Relaxed structures: Ti

In pure Ti, every Ti atom was replaced by Al, Fe or W. Each began in the structure of Ti, and the atoms and the lattice relaxed within its symmetry.

Al (P6/mmm), unstable to distortion according to a learned potential, relaxed in r2SCAN-L (VASP):
{"group": "P6/mmm", "cell": {"a": 4.536, "c": 2.734}, "sites": [["Al", "1a", 0, 0, 0], ["Al", "2d", "1/3", "2/3", 0.5]]}

Al (P6/mmm), unstable to distortion according to a learned potential, relaxed in r2SCAN+rVV10 (our DFT code):
{"group": "P6/mmm", "cell": {"a": 4.555, "c": 2.743}, "sites": [["Al", "1a", 0, 0, 0], ["Al", "2d", "1/3", "2/3", 0.5]]}

Fe (P6/mmm), spin-polarized, relaxed in r2SCAN (our DFT code):
{"group": "P6/mmm", "cell": {"a": 4.21, "c": 2.402}, "sites": [["Fe", "1a", 0, 0, 0], ["Fe", "2d", "1/3", "2/3", 0.5]]}

Fe (P6/mmm), spin-polarized, relaxed in r2SCAN-L (VASP):
{"group": "P6/mmm", "cell": {"a": 4.187, "c": 2.388}, "sites": [["Fe", "1a", 0, 0, 0], ["Fe", "2d", "1/3", "2/3", 0.5]]}

Fe (P6/mmm), spin-polarized, relaxed in r2SCAN+rVV10 (our DFT code):
{"group": "P6/mmm", "cell": {"a": 4.194, "c": 2.394}, "sites": [["Fe", "1a", 0, 0, 0], ["Fe", "2d", "1/3", "2/3", 0.5]]}

Fe (P6/mmm), spin-polarized, relaxed in HSE06 (our DFT code):
{"group": "P6/mmm", "cell": {"a": 4.303, "c": 2.433}, "sites": [["Fe", "1a", 0, 0, 0], ["Fe", "2d", "1/3", "2/3", 0.5]]}

W (P6/mmm), unstable to distortion according to a learned potential, relaxed in r2SCAN (our DFT code):
{"group": "P6/mmm", "cell": {"a": 4.672, "c": 2.584}, "sites": [["W", "1a", 0, 0, 0], ["W", "2d", "1/3", "2/3", 0.5]]}

W (P6/mmm), unstable to distortion according to a learned potential, relaxed in r2SCAN-L (VASP):
{"group": "P6/mmm", "cell": {"a": 4.687, "c": 2.603}, "sites": [["W", "1a", 0, 0, 0], ["W", "2d", "1/3", "2/3", 0.5]]}

W (P6/mmm), unstable to distortion according to a learned potential, relaxed in r2SCAN+rVV10 (our DFT code):
{"group": "P6/mmm", "cell": {"a": 4.659, "c": 2.578}, "sites": [["W", "1a", 0, 0, 0], ["W", "2d", "1/3", "2/3", 0.5]]}

W (P6/mmm), unstable to distortion according to a learned potential, relaxed in HSE06 (our DFT code):
{"group": "P6/mmm", "cell": {"a": 4.665, "c": 2.58}, "sites": [["W", "1a", 0, 0, 0], ["W", "2d", "1/3", "2/3", 0.5]]}
